Relaxed structures: BaAg2Al2

One point defect at a time was put into BaAg2Al2: Ag vacancy (4-fold site); Al-on-Ag antisite (5-fold site); O interstitial. The perfect cell has 30 atoms. Its lattice was held, and the atoms relaxed.

A neutral Ag vacancy (4-fold site) in BaAg2Al2 (P4/nmm), 30-atom cell, relaxed in r2SCAN:
29
Lattice="4.6104 4.6104 0 -9.2207 4.6104 0 0 0 11.1895" pbc="T T T"
Ag -2.567 6.953 0.035
Ag -2.303 2.205 0.051
Ag 0.143 4.411 0.07
Al -4.617 8.813 0.074
Al -0.096 6.841 1.203
Al 0.065 2.029 1.29
Ba -2.424 4.624 2.719
Ba 2.392 4.414 2.819
Ba -6.908 4.546 2.889
Ag 0.055 6.759 3.948
Ag -0.102 2.317 4.04
Ag -4.597 6.823 4.907
Al -2.347 2.257 5.566
Al -4.529 4.221 5.643
Al -0.025 4.575 5.568
Al -0.039 0.209 5.663
Al 2.024 2.28 5.655
Al -2 6.775 5.651
Ag -6.894 4.532 7.01
Ag 2.26 4.596 7.037
Ag -2.262 4.505 7.126
Ba -4.59 6.829 8.316
Ba -0.022 2.287 8.506
Ba 0.012 6.838 8.582
Al 2.394 4.559 9.824
Al -6.992 4.606 9.86
Al -2.266 4.58 10.079
Ag -4.69 4.646 11.174
Ag -6.733 6.899 11.179

A neutral Ag vacancy (4-fold site) in BaAg2Al2 (P4/nmm), 30-atom cell, relaxed in PBEsol:
29
Lattice="4.5753 4.5753 0 -9.1505 4.5753 0 0 0 10.9041" pbc="T T T"
Ag -6.667 6.83 0.005
Ag -2.557 6.877 0.038
Ag -2.285 2.212 0.054
Ag 0.119 4.368 0.069
Al -4.576 8.676 0.107
Al -0.102 6.804 1.177
Al 0.07 1.994 1.268
Ba -2.407 4.599 2.642
Ba 2.358 4.393 2.749
Ba -6.834 4.522 2.824
Ag -0.1 2.301 3.933
Ag 0.057 6.715 3.864
Ag -4.563 6.78 4.704
Al -2.315 2.256 5.439
Al -0.041 4.53 5.44
Al -0.039 0.187 5.518
Al 2.032 2.266 5.513
Al -4.482 4.227 5.51
Al -2.016 6.715 5.516
Ag -6.839 4.492 6.832
Ag 2.238 4.564 6.867
Ag -2.243 4.472 6.989
Ba -4.569 6.784 8.085
Ba -0.006 2.249 8.303
Ba 0.012 6.789 8.366
Al 2.365 4.529 9.569
Al -6.933 4.555 9.573
Al -2.249 4.545 9.748
Ag -4.642 4.661 10.888

A neutral Al-on-Ag antisite (5-fold site) in BaAg2Al2 (P4/nmm), 30-atom cell, relaxed in r2SCAN:
{"group": "Cmm2", "cell": {"a": 6.52, "b": 19.56, "c": 11.189}, "sites": [["Ag", "2b", 0, 0.5, 0.3899], ["Ag", "4c", 0.25, 0.25, 0.0013], ["Ag", "4e", 0, 0.167, 0.3729], ["Ag", "4e", 0, 0.3379, 0.6136], ["Ag", "8f", 0.2381, 0.0938, 0.9979], ["Al", "2a", 0, 0, 0.6509], ["Al", "2a", 0, 0, 0.8981], ["Al", "2b", 0, 0.5, 0.0815], ["Al", "4c", 0.25, 0.25, 0.4959], ["Al", "4e", 0, 0.1748, 0.1296], ["Al", "4e", 0, 0.331, 0.8788], ["Al", "8f", 0.223, 0.0774, 0.5025], ["Ba", "2a", 0, 0, 0.2358], ["Ba", "2b", 0, 0.5, 0.7535], ["Ba", "4e", 0, 0.1702, 0.7446], ["Ba", "4e", 0, 0.3414, 0.2576]]}

A neutral Al-on-Ag antisite (5-fold site) in BaAg2Al2 (P4/nmm), 30-atom cell, relaxed in PBEsol:
{"group": "Cmm2", "cell": {"a": 6.47, "b": 19.411, "c": 10.904}, "sites": [["Ag", "2b", 0, 0.5, 0.3666], ["Ag", "4c", 0.25, 0.25, 0.9985], ["Ag", "4e", 0, 0.1653, 0.3747], ["Ag", "4e", 0, 0.3374, 0.6188], ["Ag", "8f", 0.2478, 0.4071, 0.9998], ["Al", "2a", 0, 0, 0.65], ["Al", "2a", 0, 0, 0.9035], ["Al", "2b", 0, 0.5, 0.1046], ["Al", "4c", 0.25, 0.25, 0.4985], ["Al", "4e", 0, 0.1723, 0.1275], ["Al", "4e", 0, 0.3292, 0.8694], ["Al", "8f", 0.2375, 0.0766, 0.501], ["Ba", "2a", 0, 0, 0.2367], ["Ba", "2b", 0, 0.5, 0.758], ["Ba", "4e", 0, 0.1675, 0.7435], ["Ba", "4e", 0, 0.3369, 0.2578]]}

A neutral O interstitial in BaAg2Al2 (P4/nmm), 30-atom cell, relaxed in r2SCAN:
31
Lattice="4.6104 4.6104 0 -9.2207 4.6104 0 0 0 11.1895" pbc="T T T"
Ag -2.31 2.489 0.047
Ag -8.967 4.536 0.047
Ag -0.361 4.621 0.109
Ag -6.835 6.485 0.109
Al 0.054 2.289 1.224
Al -4.574 6.856 1.288
Al 0.01 6.881 1.288
Ba -6.813 4.437 2.827
Ba -2.409 4.643 2.827
Ba 2.335 4.571 2.826
Ag 0.026 2.261 3.899
Ag 0.046 6.842 4.289
Ag -4.614 6.891 4.289
Al -2.139 2.449 5.517
Al -0.227 4.442 5.477
Al -9.007 4.707 5.517
Al -7.014 6.619 5.477
Al -4.616 4.558 5.701
Al -2.287 6.84 5.701
Ag 2.303 4.538 6.279
Ag -6.873 4.49 7.08
Ag -2.355 4.583 7.08
Ba 0.313 6.53 8.368
Ba -4.926 7.158 8.368
Ba 0.16 2.395 8.504
O 2.012 4.248 8.911
Al -6.762 4.359 9.684
Al -2.487 4.694 9.684
Al 2.24 4.475 10.618
Ag -4.61 4.546 11.148
Ag -2.3 6.846 11.148

A neutral O interstitial in BaAg2Al2 (P4/nmm), 30-atom cell, relaxed in PBEsol:
31
Lattice="4.5753 4.5753 0 -9.1505 4.5753 0 0 0 10.9041" pbc="T T T"
Ag -2.319 2.478 0.044
Ag -8.891 4.475 0.044
Ag -0.34 4.6 0.103
Ag -6.769 6.453 0.103
Al 0.042 2.26 1.192
Al -4.536 6.795 1.345
Al 0.002 6.833 1.346
Ba -6.775 4.419 2.767
Ba 2.314 4.532 2.757
Ba -2.375 4.593 2.766
Ag 0.021 2.239 3.805
Ag -4.576 6.834 4.136
Ag 0.04 6.792 4.136
Al -0.172 4.412 5.32
Al -6.957 6.622 5.32
Al -2.137 2.382 5.363
Al -8.987 4.657 5.363
Al -4.577 4.522 5.54
Al -2.272 6.791 5.54
Ag 2.292 4.511 6.27
Ag -6.837 4.476 6.864
Ag -2.317 4.532 6.865
Ba 0.273 6.515 8.151
Ba -4.854 7.067 8.151
Ba 0.145 2.363 8.285
O 1.993 4.211 8.6
Al -6.704 4.325 9.418
Al -2.468 4.665 9.419
Al 2.241 4.459 10.316
Ag -4.574 4.511 10.891
Ag -2.282 6.795 10.891
